Relaxed structures: Mg6Te5Se

In Mg6Te5Se, every Mg atom was replaced by Zn or Sn. Each began in the structure of Mg6Te5Se, and the atoms and the lattice relaxed within its symmetry.

Mg6Te5Se (C2/m), relaxed in r2SCAN (our DFT code):
{"group": "C2/m", "cell": {"a": 7.197, "b": 12.467, "c": 7.19, "beta": 109.46}, "sites": [["Mg", "4i", 0.2357, 0.5, 0.2555], ["Mg", "8j", 0.2396, 0.3413, 0.7433], ["Se", "2d", 0, 0.5, 0.5], ["Te", "2a", 0, 0, 0], ["Te", "4g", 0, 0.3325, 0], ["Te", "4h", 0, 0.1672, 0.5]]}

Mg6Te5Se (C2/m), relaxed in r2SCAN+SOC (our DFT code):
{"group": "C2/m", "cell": {"a": 7.198, "b": 12.469, "c": 7.19, "beta": 109.46}, "sites": [["Mg", "4i", 0.2357, 0.5, 0.2556], ["Mg", "8j", 0.2396, 0.3413, 0.7433], ["Se", "2d", 0, 0.5, 0.5], ["Te", "2a", 0, 0, 0], ["Te", "4g", 0, 0.3325, 0], ["Te", "4h", 0, 0.1672, 0.5]]}

Zn6Te5Se (C2/m), unstable to distortion according to a learned potential, relaxed in PBEsol (our DFT code):
{"group": "C2/m", "cell": {"a": 6.849, "b": 11.867, "c": 6.885, "beta": 109.6}, "sites": [["Se", "2d", 0, 0.5, 0.5], ["Te", "2a", 0, 0, 0], ["Te", "4g", 0, 0.3333, 0], ["Te", "4h", 0, 0.1673, 0.5], ["Zn", "4i", 0.2333, 0.5, 0.2545], ["Zn", "8j", 0.2374, 0.3421, 0.74]]}

Zn6Te5Se (C2/m), unstable to distortion according to a learned potential, relaxed in r2SCAN+SOC (our DFT code):
{"group": "C2/m", "cell": {"a": 6.942, "b": 12.038, "c": 6.958, "beta": 109.67}, "sites": [["Se", "2d", 0, 0.5, 0.5], ["Te", "2a", 0, 0, 0], ["Te", "4g", 0, 0.3349, 0], ["Te", "4h", 0, 0.168, 0.5], ["Zn", "4i", 0.2315, 0.5, 0.2529], ["Zn", "8j", 0.236, 0.3429, 0.7391]]}

Zn6Te5Se (C2/m), unstable to distortion according to a learned potential, relaxed in LDA (CP2K):
{"group": "C2/m", "cell": {"a": 6.812, "b": 11.81, "c": 6.844, "beta": 109.52}, "sites": [["Se", "2d", 0, 0.5, 0.5], ["Te", "2a", 0, 0, 0], ["Te", "4g", 0, 0.3336, 0], ["Te", "4h", 0, 0.1673, 0.5], ["Zn", "4i", 0.2334, 0.5, 0.2549], ["Zn", "8j", 0.2372, 0.3421, 0.7399]]}

Sn6Te5Se (C2/m), relaxed in r2SCAN+SOC (our DFT code):
{"group": "C2/m", "cell": {"a": 7.725, "b": 13.402, "c": 7.731, "beta": 109.55}, "sites": [["Se", "2a", 0, 0, 0], ["Sn", "4i", 0.2413, 0, 0.756], ["Sn", "8j", 0.2432, 0.1617, 0.2446], ["Te", "2d", 0, 0.5, 0.5], ["Te", "4g", 0, 0.3345, 0], ["Te", "4h", 0, 0.1718, 0.5]]}

Sn6Te5Se (C2/m), relaxed in LDA (CP2K):
{"group": "C2/m", "cell": {"a": 7.582, "b": 13.139, "c": 7.587, "beta": 109.52}, "sites": [["Se", "2d", 0, 0.5, 0.5], ["Sn", "4i", 0.2405, 0.5, 0.2544], ["Sn", "8j", 0.2424, 0.3386, 0.7434], ["Te", "2a", 0, 0, 0], ["Te", "4g", 0, 0.3278, 0], ["Te", "4h", 0, 0.1656, 0.5]]}
